Relaxed structures: TiNbGe2

Films of TiNbGe2 with (100) faces were cut to different thicknesses. Each has the bulk's composition, and bare surfaces. Indices refer to the conventional cell of the ordered crystal (Cmmm). The in-plane lattice was held at the bulk's, and all atoms relaxed.

The (100) surface of TiNbGe2 (Cmmm), 3.6 Å film, relaxed in PBEsol (GPAW):
8
Lattice="7.5965 0 0 0 4.693 0 0 0 14.7989" pbc="T T F"
Ge 1.864 0.238 6.464
Ge 5.732 0.238 6.464
Ti 0 2.585 6.545
Nb 3.798 2.585 6.61
Nb 3.798 0.238 8.189
Ti 0 0.238 8.254
Ge 1.864 2.585 8.334
Ge 5.732 2.585 8.334

The (100) surface of TiNbGe2 (Cmmm), 5.4 Å film, relaxed in PBEsol (GPAW):
12
Lattice="7.5965 0 0 0 4.693 0 0 0 16.5978" pbc="T T F"
Ge 1.894 0.238 6.387
Ge 5.702 0.238 6.387
Ti 0 2.585 6.551
Nb 3.798 2.585 6.629
Ti 0 0.238 8.299
Nb 3.798 0.238 8.299
Ge 1.827 2.585 8.299
Ge 5.769 2.585 8.299
Ti 0 2.585 10.047
Nb 3.798 2.585 9.969
Ge 1.894 0.238 10.211
Ge 5.702 0.238 10.211

The (100) surface of TiNbGe2 (Cmmm), 7.2 Å film, relaxed in PBEsol (GPAW):
16
Lattice="7.5965 0 0 0 4.693 0 0 0 18.3967" pbc="T T F"
Ge 1.914 0.238 6.392
Ge 5.682 0.238 6.392
Ti 0 2.585 6.482
Nb 3.798 2.585 6.602
Ti 0 0.238 8.304
Ge 1.825 2.585 8.257
Ge 5.772 2.585 8.257
Nb 3.798 0.238 8.355
Nb 3.798 2.585 10.041
Ge 1.825 0.238 10.14
Ge 5.772 0.238 10.14
Ti 0 2.585 10.093
Nb 3.798 0.238 11.795
Ti 0 0.238 11.915
Ge 1.914 2.585 12.005
Ge 5.682 2.585 12.005
